Relaxed structures: InGaAl2O6

Biaxial strain was applied to InGaAl2O6 in the (0001) plane. Positive strain is tensile. The atoms and the rest of the lattice relaxed, so that the only stress is the imposed one.

InGaAl2O6 (R3), -1.6% biaxial strain in the (0001) plane, relaxed in PBE (VASP):
{"group": "R3", "cell": {"a": 5.002, "c": 13.724}, "sites": [["Al", "3a", 0, 0, 0.3954], ["Al", "3a", 0, 0, 0.6008], ["Ga", "3a", 0, 0, 0.8999], ["In", "3a", 0, 0, 0.1115], ["O", "9b", 0.0027, 0.6607, 0.6631], ["O", "9b", 0.0336, 0.2976, 0.501]]}

InGaAl2O6 (R3), -0.8% biaxial strain in the (0001) plane, relaxed in PBE (VASP):
{"group": "R3", "cell": {"a": 5.042, "c": 13.65}, "sites": [["Al", "3a", 0, 0, 0.3988], ["Al", "3a", 0, 0, 0.605], ["Ga", "3a", 0, 0, 0.1009], ["In", "3a", 0, 0, 0.888], ["O", "9b", 0.009, 0.6729, 0.6701], ["O", "9b", 0.0692, 0.3698, 0.1656]]}

InGaAl2O6 (R3), +0.8% biaxial strain in the (0001) plane, relaxed in PBE (VASP):
{"group": "R3", "cell": {"a": 5.124, "c": 13.507}, "sites": [["Al", "3a", 0, 0, 0.398], ["Al", "3a", 0, 0, 0.6056], ["Ga", "3a", 0, 0, 0.1026], ["In", "3a", 0, 0, 0.8871], ["O", "9b", 0.0096, 0.6732, 0.67], ["O", "9b", 0.069, 0.3712, 0.1656]]}

InGaAl2O6 (R3), +1.6% biaxial strain in the (0001) plane, relaxed in PBE (VASP):
{"group": "R3", "cell": {"a": 5.164, "c": 13.438}, "sites": [["Al", "3a", 0, 0, 0.3942], ["Al", "3a", 0, 0, 0.6023], ["Ga", "3a", 0, 0, 0.8967], ["In", "3a", 0, 0, 0.1133], ["O", "9b", 0.0031, 0.6599, 0.6634], ["O", "9b", 0.0304, 0.2949, 0.5011]]}

InGaAl2O6 (R3), +1.6% biaxial strain in the (0001) plane, other dimensions held, relaxed in PBE (VASP):
{"group": "R3", "cell": {"a": 5.164, "c": 13.578}, "sites": [["Al", "3a", 0, 0, 0.3942], ["Al", "3a", 0, 0, 0.6019], ["Ga", "3a", 0, 0, 0.8968], ["In", "3a", 0, 0, 0.1124], ["O", "9b", 0.0031, 0.6602, 0.6635], ["O", "9b", 0.0301, 0.295, 0.5014]]}
